Relaxed structures: AgZn5

In AgZn5, every Zn atom was replaced by Al, Cu or In. Each began in the structure of AgZn5, and the atoms and the lattice relaxed within its symmetry.

AgZn5 (P-62m), relaxed in PBEsol+D3(BJ) (VASP):
{"group": "P-62m", "cell": {"a": 4.712, "c": 4.268}, "sites": [["Ag", "1a", 0, 0, 0], ["Zn", "2c", "1/3", "2/3", 0], ["Zn", "3g", 0, 0.3453, 0.5]]}

AgZn5 (P-62m), relaxed in BEEF-vdW (VASP):
{"group": "P-62m", "cell": {"a": 4.925, "c": 4.52}, "sites": [["Ag", "1a", 0, 0, 0], ["Zn", "2c", "1/3", "2/3", 0], ["Zn", "3g", 0, 0.3438, 0.5]]}

AgZn5 (P-62m), relaxed in r2SCAN+SOC (our DFT code):
{"group": "P-62m", "cell": {"a": 4.815, "c": 4.333}, "sites": [["Ag", "1a", 0, 0, 0], ["Zn", "2c", "1/3", "2/3", 0], ["Zn", "3g", 0, 0.3471, 0.5]]}

AgZn5 (P-62m), relaxed in LDA (SIESTA):
{"group": "P-62m", "cell": {"a": 4.684, "c": 4.273}, "sites": [["Ag", "1a", 0, 0, 0], ["Zn", "2c", "1/3", "2/3", 0], ["Zn", "3g", 0, 0.3463, 0.5]]}

AgAl5 (P-62m), unstable to distortion according to a learned potential, relaxed in PBEsol (our DFT code):
{"group": "P-62m", "cell": {"a": 4.911, "c": 4.744}, "sites": [["Ag", "1a", 0, 0, 0], ["Al", "2c", "1/3", "2/3", 0], ["Al", "3g", 0, 0.3332, 0.5]]}

AgAl5 (P-62m), unstable to distortion according to a learned potential, relaxed in PBEsol+D3(BJ) (VASP):
{"group": "P-62m", "cell": {"a": 4.85, "c": 4.672}, "sites": [["Ag", "1a", 0, 0, 0], ["Al", "2c", "1/3", "2/3", 0], ["Al", "3g", 0, 0.3335, 0.5]]}

AgAl5 (P-62m), unstable to distortion according to a learned potential, relaxed in BEEF-vdW (VASP):
{"group": "P-62m", "cell": {"a": 4.956, "c": 4.791}, "sites": [["Ag", "1a", 0, 0, 0], ["Al", "2c", "1/3", "2/3", 0], ["Al", "3g", 0, 0.3361, 0.5]]}

AgAl5 (P-62m), unstable to distortion according to a learned potential, relaxed in r2SCAN+SOC (our DFT code):
{"group": "P-62m", "cell": {"a": 4.917, "c": 4.703}, "sites": [["Ag", "1a", 0, 0, 0], ["Al", "2c", "1/3", "2/3", 0], ["Al", "3g", 0, 0.3346, 0.5]]}

AgAl5 (P-62m), unstable to distortion according to a learned potential, relaxed in HSE06 (our DFT code):
{"group": "P-62m", "cell": {"a": 4.963, "c": 4.727}, "sites": [["Ag", "1a", 0, 0, 0], ["Al", "2c", "1/3", "2/3", 0], ["Al", "3g", 0, 0.3351, 0.5]]}

AgAl5 (P-62m), unstable to distortion according to a learned potential, relaxed in LDA (SIESTA):
{"group": "P-62m", "cell": {"a": 4.877, "c": 4.701}, "sites": [["Ag", "1a", 0, 0, 0], ["Al", "2c", "1/3", "2/3", 0], ["Al", "3g", 0, 0.333, 0.5]]}

AgCu5 (P-62m), relaxed in PBEsol+D3(BJ) (VASP):
{"group": "P-62m", "cell": {"a": 4.426, "c": 4.163}, "sites": [["Ag", "1a", 0, 0, 0], ["Cu", "2c", "1/3", "2/3", 0], ["Cu", "3g", 0, 0.3489, 0.5]]}

AgCu5 (P-62m), relaxed in BEEF-vdW (VASP):
{"group": "P-62m", "cell": {"a": 4.638, "c": 4.329}, "sites": [["Ag", "1a", 0, 0, 0], ["Cu", "2c", "1/3", "2/3", 0], ["Cu", "3g", 0, 0.3538, 0.5]]}

AgCu5 (P-62m), relaxed in r2SCAN+SOC (our DFT code):
{"group": "P-62m", "cell": {"a": 4.519, "c": 4.232}, "sites": [["Ag", "1a", 0, 0, 0], ["Cu", "2c", "1/3", "2/3", 0], ["Cu", "3g", 0, 0.3535, 0.5]]}

AgCu5 (P-62m), relaxed in HSE06 (our DFT code):
{"group": "P-62m", "cell": {"a": 4.591, "c": 4.289}, "sites": [["Ag", "1a", 0, 0, 0], ["Cu", "2c", "1/3", "2/3", 0], ["Cu", "3g", 0, 0.3513, 0.5]]}

AgCu5 (P-62m), relaxed in LDA (SIESTA):
{"group": "P-62m", "cell": {"a": 4.443, "c": 4.154}, "sites": [["Ag", "1a", 0, 0, 0], ["Cu", "2c", "1/3", "2/3", 0], ["Cu", "3g", 0, 0.3521, 0.5]]}

AgIn5 (P-62m), relaxed in PBEsol (our DFT code):
{"group": "P-62m", "cell": {"a": 5.586, "c": 5.282}, "sites": [["Ag", "1a", 0, 0, 0], ["In", "2c", "1/3", "2/3", 0], ["In", "3g", 0, 0.3213, 0.5]]}

AgIn5 (P-62m), relaxed in PBEsol+D3(BJ) (VASP):
{"group": "P-62m", "cell": {"a": 5.489, "c": 5.194}, "sites": [["Ag", "1a", 0, 0, 0], ["In", "2c", "1/3", "2/3", 0], ["In", "3g", 0, 0.3221, 0.5]]}

AgIn5 (P-62m), relaxed in BEEF-vdW (VASP):
{"group": "P-62m", "cell": {"a": 5.874, "c": 5.392}, "sites": [["Ag", "1a", 0, 0, 0], ["In", "2c", "1/3", "2/3", 0], ["In", "3g", 0, 0.3206, 0.5]]}

AgIn5 (P-62m), relaxed in r2SCAN+SOC (our DFT code):
{"group": "P-62m", "cell": {"a": 5.631, "c": 5.35}, "sites": [["Ag", "1a", 0, 0, 0], ["In", "2c", "1/3", "2/3", 0], ["In", "3g", 0, 0.3221, 0.5]]}

AgIn5 (P-62m), relaxed in HSE06 (our DFT code) (doubtful: it relaxed to a cell whose proportions differ from the given one's by over 8%):
{"group": "P-62m", "cell": {"a": 5.826, "c": 5.121}, "sites": [["Ag", "1a", 0, 0, 0], ["In", "2c", "1/3", "2/3", 0], ["In", "3g", 0, 0.3178, 0.5]]}

AgIn5 (P-62m), relaxed in LDA (SIESTA):
{"group": "P-62m", "cell": {"a": 5.517, "c": 5.228}, "sites": [["Ag", "1a", 0, 0, 0], ["In", "2c", "1/3", "2/3", 0], ["In", "3g", 0, 0.3218, 0.5]]}

AgCu5 (P-62m), held on the lattice of AgZn5, relaxed in r2SCAN (our DFT code):
{"group": "P-62m", "cell": {"a": 4.815, "c": 4.334}, "sites": [["Ag", "1a", 0, 0, 0], ["Cu", "2c", "1/3", "2/3", 0], ["Cu", "3g", 0, 0.4065, 0.5]]}

AgCu5 (P-62m), held on the lattice of AgZn5, relaxed in PBEsol (our DFT code):
{"group": "P-62m", "cell": {"a": 4.781, "c": 4.323}, "sites": [["Ag", "1a", 0, 0, 0], ["Cu", "2c", "1/3", "2/3", 0], ["Cu", "3g", 0, 0.3793, 0.5]]}

AgCu5 (P-62m), held on the lattice of AgZn5, relaxed in PBEsol+D3(BJ) (VASP):
{"group": "P-62m", "cell": {"a": 4.712, "c": 4.268}, "sites": [["Ag", "1a", 0, 0, 0], ["Cu", "2c", "1/3", "2/3", 0], ["Cu", "3g", 0, 0.3642, 0.5]]}

AgCu5 (P-62m), held on the lattice of AgZn5, relaxed in BEEF-vdW (VASP):
{"group": "P-62m", "cell": {"a": 4.926, "c": 4.518}, "sites": [["Ag", "1a", 0, 0, 0], ["Cu", "2c", "1/3", "2/3", 0], ["Cu", "3g", 0, 0.3943, 0.5]]}

AgCu5 (P-62m), held on the lattice of AgZn5, relaxed in r2SCAN+SOC (our DFT code):
{"group": "P-62m", "cell": {"a": 4.815, "c": 4.333}, "sites": [["Ag", "1a", 0, 0, 0], ["Cu", "2c", "1/3", "2/3", 0], ["Cu", "3g", 0, 0.406, 0.5]]}

AgCu5 (P-62m), held on the lattice of AgZn5, relaxed in HSE06 (our DFT code):
{"group": "P-62m", "cell": {"a": 4.918, "c": 4.347}, "sites": [["Ag", "1a", 0, 0, 0], ["Cu", "2c", "1/3", "2/3", 0], ["Cu", "3g", 0, 0.3896, 0.5]]}

AgCu5 (P-62m), held on the lattice of AgZn5, relaxed in LDA (SIESTA):
{"group": "P-62m", "cell": {"a": 4.684, "c": 4.272}, "sites": [["Ag", "1a", 0, 0, 0], ["Cu", "2c", "1/3", "2/3", 0], ["Cu", "3g", 0, 0.3685, 0.5]]}
